Hexagonal CsNaS from first principles

The starting structure is a calculated one from the Alexandria database (agm001032338).

The geometry is from PBEsol (VASP, 520 eV cutoff) under symmetry constraints. Single-point runs followed with the hybrid HSE06 (Quantum ESPRESSO).

Computing times, on virtual CPUs of a shared Intel Xeon server
Method | k-points | One run
PBEsol (VASP) | 6×6×3 | not given
r2SCAN (VASP) | 6×6×3 | not given
TASK (GPAW) | 6×6×3 | 1.9 min on 2 CPUs
HSE06 (Quantum ESPRESSO) | 4×4×2 | not given
DSH (VASP) | 4×4×2 | not given
HSE06+BSE (VASP) | 8×8×4 | not given
One run is the wall time to compute the 6-atom cell from scratch, at fixed geometry with those k-points, plus any analysis of its bands, orbitals and charges, which differs between methods. One run of DSH (VASP) leaves out the run for its permittivity. The time of a method with +BSE in its name includes its semilocal bands and screening, but not the run whose gap it borrows.

The formation energy's elemental references include the S8 molecule. For the thermal conductivity, force constants were fitted to randomly displaced supercells, with k-meshes of their own, for the phonons' Boltzmann equation with three-phonon, four-phonon and isotope scattering. The crystal is perfect, ordered and at its 0 K volume, and conduction and scattering by electrons are left out. With r2SCAN or PBEsol, half of about 90 measured crystals came within a fifth and nine in ten within a factor of 2, not counting the softest and most anharmonic, for which no value is given. Heat that tunnels between modes is added, by Wigner's formula. Where no program gave Born charges under r2SCAN, PBEsol's were used, which in eleven tests changed a value by up to 4%. Where vibrations are sensitive to thermal motion, as here, PBEsol has typically come out a sixth too low. A random alloy can conduct several times less than an ordered one, and tens of times less if its masses differ widely. A learned potential lacks long-range dipole forces, and is typically 10 to 25% from DFT.

Method | Band gap (eV) | Formation energy (eV/atom) | Volume per atom (Å³) | Mean lattice thermal conductivity at 300 K (W/(m K))
PBEsol | 2.14 | −1.033 | 31.25 | 1.04
HSE06 | 3.14 | n/a | n/a | n/a

In PBEsol the gap is direct; the valence edge is mainly S p; the conduction edge is mainly S s, Cs s and Na s. TASK in the program GPAW disagrees on the band gap, giving 4.72 eV. r2SCAN in the program VASP disagrees on the mean lattice thermal conductivity at 300 K, giving 1.43 W/(m K). Excitons were added by the Bethe-Salpeter equation (HSE06+BSE, in VASP), on r2SCAN bands moved rigidly to the gap of HSE06. The equation's k-mesh and limited bands can put its refractive index 5% off, or 10% near the absorption edge. HSE06's gap is often 1 to 3 eV too narrow in a wide-gap crystal, and about 1 eV in a thin film, which puts the excitons too low by as much, and an index up to 15% too high. In HSE06+BSE, the mean refractive index at 589 nm is 2.29.

At 0 K, PBEsol finds no imaginary vibration at the zone centre.

The crystal is hexagonal (P63/mmc). Its primitive cell in POSCAR format:
CsNaS
1.0
4.7384 0 0
-2.3692 4.1035 0
0 0 9.643
Na S Cs
2 2 2
Direct
0.3333 0.6667 0.25
0.6667 0.3333 0.75
0.3333 0.6667 0.75
0.6667 0.3333 0.25
0 0 0
0 0 0.5